Computed properties of AgAuCd2As2 (R3m)

AgAuCd2As2 was built from AgAuCd2Sb2 (R3m; itself made from AuCdSb by substitution) by replacing Sb by As.

Method
PBE: plane-wave DFT (VASP), gave the structure
PET-OMat-S: machine-learned potential, relaxed for itself

Computing times, on virtual CPUs of a shared server
Method | k-points | One run
PBE (VASP) | 9×9×9 | 2.2 min on 1 CPU
PET-OMat-S | n/a | under 1 s on 1 CPU
One run is the wall time to compute the 6-atom cell from scratch, at fixed geometry with those k-points, plus any analysis of its bands, orbitals and charges, which differs between methods.

A machine-learned potential finds that this structure, once disturbed, distorts and gains at least 34 meV per atom. The density of states is a broadened average over interpolated bands, and can be 20% or more from the value at the Fermi level itself.

Structure
The crystal is trigonal (R3m). Its primitive cell in extended XYZ format, in Å:
6
Lattice="-4.5615 0 0 2.2807 -3.9504 0 2.2807 1.3168 7.4414" pbc="T T T"
Ag 2.281 -1.317 6.508
Cd 0 0 5.599
Cd 0 -2.634 1.856
As 0 -2.634 7.432
As -2.281 -1.317 3.709
Au 0 0 2.802

Stability
At 0 K, PET-OMat-S finds a vibration that is very soft or unstable. In PBE it is unstable against its elements.

Properties
Property | Method and value
Formation energy (eV/atom) | PBE gives 0.039, PET-OMat-S gives 0.046
Volume per atom (Å³) | PBE gives 22.35, PET-OMat-S gives 22.29
Density of states at E_F (states/eV per atom) | PBE gives 0.29

It has no band gap in PBE.